Orthorhombic CdPbMg2O4 from first principles

This crystal was derived from CdSnZn2O4 (Pmm2; itself made from SnO by substitution) by replacing Zn by Mg, then replacing Sn by Pb.

r2SCAN+rVV10: meta-GGA DFT (VASP), gave the structure
HSE06: hybrid DFT (VASP), at the r2SCAN+rVV10 geometry
rev-vdW-DF2: plane-wave DFT (VASP), relaxed for itself

Computing times, on virtual CPUs of a shared Intel Xeon server
Method | k-points | One run
r2SCAN+rVV10 (VASP) | 7×7×10 | 4.2 min on 6 CPUs
rev-vdW-DF2 (VASP) | 7×7×10 | 3.6 min on 1 CPU
r2SCAN (VASP) | 7×7×10 | 5.4 min on 2 CPUs
MS0 (VASP) | 7×7×10 | 6 min on 1 CPU
HSE06 (VASP) | 4×4×6 | 16 min on 16 CPUs
HSE06+BSE (VASP) | 6×6×9 | 35 min on 16 CPUs
One run is the wall time to compute the 8-atom cell from scratch, at fixed geometry with those k-points, plus any analysis of its bands, orbitals and charges, which differs between methods. The time of a method with +BSE in its name includes its semilocal bands and screening, but not the run whose gap it borrows.

A machine-learned potential finds that this structure, once disturbed, distorts and gains at least 145 meV per atom. Spin-orbit coupling is left out of the properties listed below, though the crystal holds Pb. Optical values are for the mean permittivity over polarisations, from direct transitions, broadened by 0.1 eV or more, and lack excitons, local fields and phonons. They have a k-mesh of their own (12×12×16), which can leave them a few per cent off. For HSE06 they come from the transitions of r2SCAN+rVV10, all moved by the difference between the direct gaps, which can jump by a few tenths of an eV where that gap changes its k-point or its bands. The onset of absorption is not the band gap. In tests on known crystals, it was typically 23% too low in PBEsol and 8% too low in r2SCAN, but 9% too high with the hybrid HSE06. In tests on transparent crystals, the index at 589 nm was typically 11% too high in PBEsol and 6% too high in r2SCAN, and 3 or 4% off with the hybrid HSE06.

The crystal is orthorhombic (Pmm2). Its primitive cell in JSON:
{"lattice_angstrom": [[5.8029, 0.0, 0.0], [0.0, 5.7325, 0.0], [0.0, 0.0, 3.8421]], "species": ["O", "O", "O", "O", "Mg", "Mg", "Cd", "Pb"], "fractional": [[0.7657, 0.2471, 0.9855], [0.7657, 0.7529, 0.9855], [0.2343, 0.7529, 0.9855], [0.2343, 0.2471, 0.9855], [0.0, 0.5, 0.0427], [0.0, 0.0, 0.9153], [0.5, 0.5, 0.8209], [0.5, 0.0, 0.2793]]}

Property | r2SCAN+rVV10 | HSE06 | rev-vdW-DF2
Band gap (eV) | 1.46 | 2.15 | 1.27
Formation energy (eV/atom) | −1.779 | n/a | −1.715
Volume per atom (Å³) | 15.98 | n/a | 16.57
Onset of strong absorption (10 per μm), in eV | 2.65 | 3.54 | 2.40
Reflectance at 589 nm (%) | 16.3 | 12.4 | 20.5
Refractive index at 589 nm | 2.35 | 2.08 | 2.65

In r2SCAN+rVV10 the gap is indirect; the valence edge is mainly O p. Excitons were added by the Bethe-Salpeter equation (HSE06+BSE, in VASP), on r2SCAN bands moved rigidly to the gap of HSE06. In tests, such excitons' binding energies lay 10 to 90% above those of published calculations. The ions are held still. In a polar crystal their screening weakens the real binding, at times severalfold if it is well under 1 eV. In HSE06+BSE, the lowest direct exciton's binding energy is 0.44 eV. The binding energy counts from the smallest direct gap, and that exciton is dark or weak.